Relaxed structures: SnS2

In SnS2, one Sn atom in 8 was replaced by Al, In or Bi. All runs used one cell of 24 atoms, in which the atoms and the lattice relaxed.

SnS2 (I41/amd), relaxed in PBE (Quantum ESPRESSO):
{"group": "I4_1/amd", "origin": 2, "cell": {"a": 7.46, "c": 10.538}, "sites": [["S", "16h", 0, 0.0066, 0.7532], ["Sn", "8c", 0, 0, 0]]}

Al substituting for Sn in SnS2 (I41/amd), 1 in 8, relaxed in PBE (Quantum ESPRESSO):
{"group": "P2/m", "cell": {"a": 7.325, "b": 7.44, "c": 10.481, "beta": 91.44}, "sites": [["Al", "1d", 0.5, 0, 0], ["S", "2m", 0.0071, 0, 0.7516], ["S", "2m", 0.4984, 0, 0.2346], ["S", "2n", 0.0102, 0.5, 0.7478], ["S", "2n", 0.4946, 0.5, 0.2506], ["S", "4o", 0.2506, 0.2545, 0.5049], ["S", "4o", 0.262, 0.2345, 0.9997], ["Sn", "1a", 0, 0, 0], ["Sn", "1f", 0, 0.5, 0.5], ["Sn", "1h", 0.5, 0.5, 0.5], ["Sn", "4o", 0.2578, 0.2494, 0.7549]]}

In substituting for Sn in SnS2 (I41/amd), 1 in 8, relaxed in PBE (Quantum ESPRESSO):
{"group": "P2/m", "cell": {"a": 7.52, "b": 7.391, "c": 10.588, "beta": 90.94}, "sites": [["In", "1a", 0, 0, 0], ["S", "2m", 0.0123, 0, 0.7489], ["S", "2m", 0.4967, 0, 0.7534], ["S", "2n", 0.0107, 0.5, 0.7449], ["S", "2n", 0.4956, 0.5, 0.7451], ["S", "4o", 0.25, 0.2558, 0.5029], ["S", "4o", 0.2557, 0.2464, 0.9936], ["Sn", "1d", 0.5, 0, 0], ["Sn", "1f", 0, 0.5, 0.5], ["Sn", "1h", 0.5, 0.5, 0.5], ["Sn", "4o", 0.2527, 0.2484, 0.7493]]}

Bi substituting for Sn in SnS2 (I41/amd), 1 in 8, relaxed in PBE (Quantum ESPRESSO):
{"group": "P2/m", "cell": {"a": 7.551, "b": 7.446, "c": 10.642, "beta": 91.27}, "sites": [["Bi", "1a", 0, 0, 0], ["S", "2m", 0.0168, 0, 0.7401], ["S", "2m", 0.4975, 0, 0.7547], ["S", "2n", 0.0151, 0.5, 0.7442], ["S", "2n", 0.4971, 0.5, 0.7441], ["S", "4o", 0.2502, 0.2573, 0.5024], ["S", "4o", 0.2651, 0.253, 0.9922], ["Sn", "1d", 0.5, 0, 0], ["Sn", "1f", 0, 0.5, 0.5], ["Sn", "1h", 0.5, 0.5, 0.5], ["Sn", "4o", 0.2566, 0.2496, 0.7464]]}
